Relaxed structures: Zr2CO

The C and O atoms of Zr2CO were arranged in different patterns on the sites that they share. All patterns used one cell of 16 atoms with 8 of these sites, and the atoms and the lattice relaxed.

Zr2CO (P4/mmm), relaxed in PBE (Quantum ESPRESSO):
{"group": "P4/mmm", "cell": {"a": 3.292, "c": 4.636}, "sites": [["C", "1d", 0.5, 0.5, 0.5], ["O", "1a", 0, 0, 0], ["Zr", "1b", 0, 0, 0.5], ["Zr", "1c", 0.5, 0.5, 0]]}
